ZnPbTi4N2 (P-6m2)

ZnPbTi4N2 was derived from ZnPbGe4N2 (P-6m2; itself made from Ti2AlN by substitution) by replacing Ge by Ti.

Method
We optimised the atoms and lattice with plane-wave r2SCAN+rVV10 in our DFT code, keeping the symmetry. We then ran the hybrid HSE06 (our DFT code) on the result. For comparison we relaxed it with rVV10 (our DFT code).

Computing times, on virtual CPUs of a shared Intel Xeon server
Method | k-points | One run
r2SCAN+rVV10 (our DFT code) | 12×12×2 | 1.8 min on 2 CPUs
r2SCAN+rVV10 (VASP) | 12×12×2 | not given
rVV10 (our DFT code) | 12×12×2 | 3.3 min on 1 CPU
r2SCAN-L (VASP) | 12×12×2 | not given
r2SCAN (our DFT code) | 12×12×2 | 83 s on 1 CPU
HSE06 (our DFT code) | 10×10×2 | 8.8 min on 2 CPUs
One run is the wall time to compute the 8-atom cell from scratch, at fixed geometry with those k-points, plus any analysis of its bands, orbitals and charges, which differs between methods.

The cell's proportions changed by 26% as it relaxed. HSE06 tends to make a metal's bands too wide and its moments too large, so a GGA is often nearer to measurement. The density of states is a broadened average over interpolated bands, and can be 20% or more from the value at the Fermi level itself.

Properties
Formation energy (eV/atom): r2SCAN+rVV10 gives −1.114, rVV10 gives −0.944
Volume per atom (Å³): r2SCAN+rVV10 gives 13.89, rVV10 gives 14.50
Density of states at E_F (states/eV per atom): r2SCAN+rVV10 gives 0.57, HSE06 gives 0.43, rVV10 gives 0.64

It has no band gap in r2SCAN+rVV10, and the states at the Fermi level are mainly Ti d. It has none in HSE06 either.

Structure
data_ZnPbTi4N2
_symmetry_space_group_name_H-M 'P-6m2'
_symmetry_Int_Tables_number 187
_cell_length_a 3.088
_cell_length_b 3.088
_cell_length_c 13.46
_cell_angle_alpha 90
_cell_angle_beta 90
_cell_angle_gamma 120
loop_
_atom_site_label
_atom_site_fract_x
_atom_site_fract_y
_atom_site_fract_z
N1 0.3333 0.6667 0.2401
Zn1 0 0 0
Ti1 0.6667 0.3333 0.1601
Ti2 0 0 0.3226
Pb1 0.6667 0.3333 0.5